MgZnC3 (P2/c)

MgZnC3 was derived from Mg2C3 (C2/m) by making a 2 + 2 superlattice of Mg and Zn (010) planes.

r2SCAN: meta-GGA DFT (VASP), gave the structure
HSE06: hybrid DFT (VASP), relaxed for itself
PBEsol: plane-wave DFT (VASP), relaxed for itself

Computing times, on virtual CPUs of a shared AMD EPYC server
Method | k-points | One run
r2SCAN (VASP) | 8×7×4 | 5.1 min on 16 CPUs
PBEsol (VASP) | 8×7×4 | 3.1 min on 6 CPUs
revTPSS (VASP) | 8×7×4 | 13 min on 8 CPUs
HSE06 (VASP) | 3×3×2 | 20 min on 16 CPUs
HSEsol (VASP) | 4×4×2 | 33 min on 16 CPUs
One run is the wall time to compute the 20-atom cell from scratch, at fixed geometry with those k-points, plus any analysis of its bands, orbitals and charges, which differs between methods. Semilocal runs correct the energies, forces and stresses of HSE06 (VASP) for a coarse k-mesh, and a single run's time leaves them out.

An atom moved by 0.9 Å as the cell relaxed, so its bonds may not be those that it was built with. The cell's proportions changed by 89% as it relaxed. The formation energy's elemental references include diamond-cubic C. The HSE06 k-mesh is coarse, which can put its gap about 0.05 eV off.

The crystal is monoclinic (P2/c). Its primitive cell in POSCAR format:
MgZnC3
1.0
2.6338 -5.7863 0
-6.3955 1.434 0
0 0 -7.3662
C Zn Mg
12 4 4
Direct
0 0 0.9915
0 0 0.5075
0.5 0 0.2425
0.5 0 0.7585
0.1938 0.2482 0.991
0.1752 0.2525 0.5079
0.6752 0.2525 0.2421
0.6938 0.2482 0.759
0.8062 0.7518 0.991
0.8248 0.7475 0.5079
0.3248 0.7475 0.2421
0.3062 0.7518 0.759
0.4327 0.6642 0.9969
0.9327 0.6642 0.7531
0.5673 0.3358 0.9969
0.0673 0.3358 0.7531
0.4436 0.6831 0.5049
0.9436 0.6831 0.2451
0.5564 0.3169 0.5049
0.0564 0.3169 0.2451

Method | Band gap (eV) | Formation energy (eV/atom) | Volume per atom (Å³)
r2SCAN | 1.10 | 0.260 | 12.24
HSE06 | 1.71 | 0.377 | 12.39
PBEsol | 0.78 | 0.426 | 12.15

In r2SCAN the gap is indirect; the valence edge is mainly C p. VdW-DF2 in the program VASP disagrees on the formation energy, giving 0.098 eV/atom.

At 0 K, the machine-learned potential PET-OMat-S finds almost no stiffness against one strain. In r2SCAN it is unstable against its elements.